Relaxed structures: RuSi

Biaxial strain was applied to RuSi in the (001) plane. Positive strain is tensile. The atoms and the rest of the lattice relaxed, so that the only stress is the imposed one.

RuSi (Pm-3m), -1% biaxial strain in the (001) plane, relaxed in PBE (Quantum ESPRESSO):
{"group": "P4/mmm", "cell": {"a": 2.906, "c": 2.952}, "sites": [["Ru", "1a", 0, 0, 0], ["Si", "1d", 0.5, 0.5, 0.5]]}

RuSi (Pm-3m), +1% biaxial strain in the (001) plane, relaxed in PBE (Quantum ESPRESSO):
{"group": "P4/mmm", "cell": {"a": 2.965, "c": 2.92}, "sites": [["Ru", "1a", 0, 0, 0], ["Si", "1d", 0.5, 0.5, 0.5]]}

RuSi (Pm-3m), +2% biaxial strain in the (001) plane, relaxed in PBE (Quantum ESPRESSO):
{"group": "P4/mmm", "cell": {"a": 2.994, "c": 2.905}, "sites": [["Ru", "1a", 0, 0, 0], ["Si", "1d", 0.5, 0.5, 0.5]]}

RuSi (Pm-3m), +2% biaxial strain in the (001) plane, other dimensions held, relaxed in PBE (Quantum ESPRESSO):
{"group": "P4/mmm", "cell": {"a": 2.994, "c": 2.935}, "sites": [["Ru", "1a", 0, 0, 0], ["Si", "1d", 0.5, 0.5, 0.5]]}
